Computed properties of NbSeTe (P3m1)

The starting structure is that of TaSe2 (P6_3mc), with half of the Se replaced by Te and Ta replaced by Nb in one ordered arrangement.

Structure relaxed by PBE+D3(BJ) in the program VASP.

Computing times, on virtual CPUs of a shared server
Method | k-points | One run
PBE+D3(BJ) (VASP) | 10×10×1 | not given
r2SCAN (GPAW) | 10×10×1 | 4.1 min on 4 CPUs
One run is the wall time to compute the 12-atom cell from scratch, at fixed geometry with those k-points, plus any analysis of its bands, orbitals and charges, which differs between methods.

The density of states is a broadened average over interpolated bands, and can be 20% or more from the value at the Fermi level itself.

data_NbSeTe
_symmetry_space_group_name_H-M 'P3m1'
_symmetry_Int_Tables_number 156
_cell_length_a 3.522
_cell_length_b 3.522
_cell_length_c 25.635
_cell_angle_alpha 90
_cell_angle_beta 90
_cell_angle_gamma 120
loop_
_atom_site_label
_atom_site_fract_x
_atom_site_fract_y
_atom_site_fract_z
Se1 0 0 0.9381
Se2 0 0 0.8099
Se3 0.3333 0.6667 0.0484
Se4 0.3333 0.6667 0.5614
Nb1 0 0 0.3729
Nb2 0.6667 0.3333 0.8735
Nb3 0 0 0.1117
Nb4 0.6667 0.3333 0.6244
Te1 0.6667 0.3333 0.4473
Te2 0.6667 0.3333 0.3001
Te3 0.3333 0.6667 0.1854
Te4 0.3333 0.6667 0.6988

Property | PBE+D3(BJ)
Formation energy (eV/atom) | −0.631
Volume per atom (Å³) | 22.95
Density of states within 0.4 eV of E_F (states/eV per atom) | 0.76

It has no band gap in PBE+D3(BJ), and the states at the Fermi level are mainly Nb d.